Relaxed structures: BiSbSe2Te

Sheets with different numbers of (0001) layers were taken from layered BiSbSe2Te, stacked as in the bulk. Indices refer to the conventional cell of the ordered crystal (R-3m). Each sheet stands free in vacuum, and its atoms and in-plane lattice relaxed.

A sheet of BiSbSe2Te (R-3m), 2 layers, relaxed in PBE+D3(BJ) (VASP):
10
Lattice="4.1529 0 0 -2.0765 3.5965 0 0 0 29.8294" pbc="T T F"
Se 2.076 1.199 6.463
Sb 0 0 7.938
Te 0 2.398 9.969
Bi 2.076 1.199 12.117
Se 0 0 13.697
Se 0 2.398 16.132
Bi 2.076 1.199 17.712
Te 0 0 19.861
Sb 0 2.398 21.891
Se 2.076 1.199 23.367
